Relaxed structures: PtPdTe2Se2

One point defect at a time was put into PtPdTe2Se2: Te-on-Se antisite (next to 1 Pd, 2 Pt and 1 Te); Pd-on-Te antisite (next to 1 Pd, 2 Pt and 1 Se); Pt vacancy. The perfect cell has 24 atoms. Its lattice was held, and the atoms relaxed.

PtPdTe2Se2 (Pc), relaxed in r2SCAN:
{"group": "Pc", "cell": {"a": 6.495, "b": 6.418, "c": 6.41, "beta": 90.51}, "sites": [["Pd", "2a", 0.5005, 0.2615, 0.9926], ["Pt", "2a", 0.9994, 0.2608, 0.5078], ["Se", "2a", 0.3726, 0.3739, 0.6208], ["Se", "2a", 0.8753, 0.3825, 0.8701], ["Te", "2a", 0.1273, 0.1219, 0.1316], ["Te", "2a", 0.6248, 0.1294, 0.377]]}

A neutral Te-on-Se antisite (next to 1 Pd, 2 Pt and 1 Te) in PtPdTe2Se2 (Pc), 24-atom cell, relaxed in r2SCAN:
24
Lattice="6.4725 0 6.3745 -0.0223 6.4185 6.4098 -0.0223 -6.4185 6.4098" pbc="T T T"
Se 0.802 -2.451 4.029
Te 2.405 0.804 4.008
Pt -0.015 4.741 6.363
Pd 3.227 1.695 6.451
Te 0.835 -3.957 7.232
Te 2.404 -0.789 7.212
Se 0.788 2.457 7.235
Te 5.606 -0.793 8.725
Se 4.074 -4.007 8.815
Se 4.045 2.411 8.822
Pd 3.203 -1.695 9.649
Pt 6.435 1.647 9.569
Pt -0.032 1.682 9.562
Pd 3.205 4.733 9.647
Te 2.379 0.803 10.375
Se 0.795 -2.47 10.471
Te 5.585 -5.675 11.903
Se 4.037 -2.405 12.002
Te 5.655 0.836 11.987
Se 4.05 4.012 12.004
Pt 6.418 -1.619 12.709
Pd 3.25 1.652 12.818
Te 2.389 -0.839 13.603
Te 5.594 -0.774 15.141

A neutral Te-on-Se antisite (next to 1 Pd, 2 Pt and 1 Te) in PtPdTe2Se2 (Pc), 24-atom cell, relaxed in PBEsol:
24
Lattice="6.3538 0 6.3206 -0.0285 6.349 6.3623 -0.0285 -6.349 6.3623" pbc="T T T"
Se 0.812 -2.429 4.001
Te 2.351 0.769 4.001
Pt -0.028 4.681 6.304
Pd 3.155 1.691 6.414
Te 0.825 -3.916 7.181
Te 2.345 -0.756 7.18
Se 0.808 2.448 7.196
Te 5.484 -0.785 8.645
Se 4.003 -3.937 8.72
Se 3.976 2.409 8.731
Pt 6.302 1.639 9.486
Pd 3.131 -1.69 9.586
Pd 3.136 4.668 9.582
Te 2.318 0.764 10.334
Se 0.786 -2.445 10.387
Te 5.448 -5.619 11.791
Se 3.969 -2.412 11.884
Te 5.537 0.824 11.879
Se 3.978 3.943 11.892
Pt 6.287 -1.609 12.594
Pd 3.189 1.649 12.733
Te 2.323 -0.799 13.527
Te 5.47 -0.765 15.014
Pt 6.309 1.677 15.801

A neutral Pd-on-Te antisite (next to 1 Pd, 2 Pt and 1 Se) in PtPdTe2Se2 (Pc), 24-atom cell, relaxed in r2SCAN:
24
Lattice="6.4725 0 6.3745 -0.0223 6.4185 6.4098 -0.0223 -6.4185 6.4098" pbc="T T T"
Pt 0.093 1.832 3.112
Se 0.636 -2.36 3.916
Te 2.45 0.901 3.915
Pt 0.09 -1.708 6.364
Pd 3.193 1.651 6.424
Se 0.771 -4.012 7.177
Te 2.551 -0.899 7.189
Se 0.677 2.441 7.221
Se 4.068 -3.992 8.84
Se 4.089 2.348 8.844
Pd 5.657 -0.705 9.09
Pt 0.017 1.645 9.624
Pd 3.131 -1.724 9.662
Pd 3.215 4.711 9.67
Se 0.654 -2.275 10.333
Te 2.458 0.841 10.363
Te 5.619 0.534 11.571
Te 5.685 -5.619 12.102
Se 3.921 -2.366 12.059
Se 4.067 4.017 12.083
Pd 3.244 1.624 12.835
Pt 6.419 4.761 12.809
Te 2.306 -0.876 13.638
Te 5.652 -0.771 15.115

A neutral Pd-on-Te antisite (next to 1 Pd, 2 Pt and 1 Se) in PtPdTe2Se2 (Pc), 24-atom cell, relaxed in PBEsol:
24
Lattice="6.3538 0 6.3206 -0.0285 6.349 6.3623 -0.0285 -6.349 6.3623" pbc="T T T"
Pt 0.069 1.827 3.086
Se 0.64 -2.303 3.861
Te 2.393 0.856 3.928
Pt 0.063 -1.701 6.322
Pd 3.116 1.667 6.417
Se 0.795 -3.963 7.134
Se 0.68 2.375 7.134
Te 2.491 -0.862 7.185
Se 4.028 -3.885 8.745
Se 4.023 2.356 8.757
Pd 5.599 -0.717 8.864
Pt -0.009 1.647 9.535
Pd 3.091 -1.704 9.631
Pd 3.139 4.634 9.634
Se 0.668 -2.262 10.286
Te 2.37 0.787 10.338
Te 5.474 0.531 11.484
Te 5.526 -5.583 11.957
Se 3.945 -2.376 11.956
Se 3.976 3.927 11.962
Pt 6.295 4.654 12.641
Pd 3.181 1.628 12.768
Te 2.188 -0.797 13.62
Te 5.465 -0.739 14.973

A neutral Pt vacancy in PtPdTe2Se2 (Pc), 24-atom cell, relaxed in r2SCAN:
23
Lattice="6.4725 0 6.3745 -0.0223 6.4185 6.4098 -0.0223 -6.4185 6.4098" pbc="T T T"
Se 0.648 -2.414 3.944
Te 2.412 0.851 3.965
Pt -0.016 -1.66 6.384
Pd 3.196 1.664 6.423
Pt -0.016 4.77 6.395
Se 0.804 -3.979 7.102
Te 2.438 -0.846 7.183
Se 0.662 2.345 7.187
Te 5.675 -0.798 8.804
Se 3.909 2.391 8.813
Se 4.013 -4.112 8.881
Pd 3.257 -1.694 9.637
Pd 3.224 4.754 9.662
Te 2.435 0.877 10.28
Se 0.795 -2.329 10.456
Te 5.703 0.787 11.939
Te 5.675 -5.519 12.046
Se 4.076 4.007 12.011
Se 3.993 -2.372 12.062
Pd 3.242 1.649 12.813
Te 2.394 -0.829 13.624
Te 5.724 -0.883 15.247
Pt 6.425 1.645 15.96

A neutral Pt vacancy in PtPdTe2Se2 (Pc), 24-atom cell, relaxed in PBEsol:
23
Lattice="6.3538 0 6.3206 -0.0285 6.349 6.3623 -0.0285 -6.349 6.3623" pbc="T T T"
Se 0.729 -2.404 3.946
Te 2.262 0.835 3.978
Pt -0.021 4.702 6.33
Pd 3.115 1.67 6.398
Se 0.796 -3.929 7.135
Te 2.359 -0.806 7.147
Se 0.706 2.38 7.159
Te 5.519 -0.685 8.704
Se 3.928 2.35 8.724
Se 3.961 -4 8.763
Pd 3.166 -1.676 9.572
Pd 3.13 4.676 9.607
Te 2.376 0.837 10.257
Se 0.82 -2.415 10.383
Te 5.569 0.749 11.755
Te 5.531 -5.493 11.908
Se 3.96 -2.41 11.915
Se 4.027 3.919 11.883
Pt 6.32 -1.669 12.633
Pd 3.156 1.658 12.736
Te 2.307 -0.755 13.584
Te 5.561 -0.859 15.097
Pt 6.294 1.649 15.811
